Orthorhombic WAlS4 from first principles

WAlS4 was derived from WAlO4 (P21/c) by rearranging the Al and W atoms into a pattern of space group Pmmm, then replacing O by S.

Method
Structure relaxed by r2SCAN in the program VASP. Also run on that structure: the hybrid HSE06 (VASP). Relaxed separately: PBEsol (VASP) and the machine-learned potential PET-OMAD-S.

Computing times, on virtual CPUs of a shared Intel Xeon server
Method | k-points | One run
r2SCAN (VASP) | 10×5×4 | not given
r2SCAN (GPAW) | 10×5×4 | 21 min on 8 CPUs
PBEsol (VASP) | 10×5×4 | not given
HSE06 (VASP) | 10×6×4 | not given
PET-OMAD-S | n/a | under 1 s on 1 CPU
One run is the wall time to compute the 12-atom cell from scratch, at fixed geometry with those k-points, plus any analysis of its bands, orbitals and charges, which differs between methods. HSE06 (VASP) takes its exact exchange from every second k-point along each axis.

A machine-learned potential finds that this structure, once disturbed, distorts and gains at least 42 meV per atom. The formation energy's elemental references include the S8 molecule. HSE06 tends to make a metal's bands too wide and its moments too large, so a GGA is often nearer to measurement. The density of states is a broadened average over interpolated bands, and can be 20% or more from the value at the Fermi level itself.

Structure
Orthorhombic, Pmmm (No. 47), with a = 3.433 Å, b = 8.070 Å, c = 8.122 Å
S 2n (0, 0.196, 1/2), 2m (0, 0.295, 0), 2t (1/2, 1/2, 0.295), 2s (1/2, 0, 0.200)
Al 1d (1/2, 0, 1/2), 1g (0, 1/2, 1/2)
W 1f (1/2, 1/2, 0), 1a (0, 0, 0)

Properties
Property | Method and value
Formation energy (eV/atom) | r2SCAN gives −0.648, PBEsol gives −0.583
Volume per atom (Å³) | r2SCAN gives 18.75, PBEsol gives 18.42, PET-OMAD-S gives 18.36
Density of states within 0.4 eV of E_F (states/eV per atom) | r2SCAN gives 0.39, HSE06 gives 0.26, PBEsol gives 0.42

It has no band gap in r2SCAN, and the states at the Fermi level are mainly W d and S p. It has none in HSE06 either.

Stability
At 0 K, PET-OMAD-S finds it unstable against strain.